Relaxed structures: Ge3Si3N8

In Ge3Si3N8, a fraction x of the Ge atoms was replaced by Hf. Every composition used one cell of 14 atoms with 3 of these sites, and the atoms and the lattice relaxed.

Hf3Si3N8 (Imm2), unstable to distortion according to a learned potential, relaxed in PBE (GPAW):
{"group": "Imm2", "cell": {"a": 5.759, "b": 6.229, "c": 8.93}, "sites": [["Hf", "2a", 0, 0, 0.9681], ["Hf", "4d", 0, 0.2399, 0.6198], ["N", "4c", 0.244, 0, 0.6763], ["N", "4c", 0.2496, 0, 0.1322], ["N", "4d", 0, 0.2098, 0.3746], ["N", "4d", 0, 0.3079, 0.8663], ["Si", "2b", 0, 0.5, 0.268], ["Si", "4c", 0.2483, 0.5, 0.8377]]}
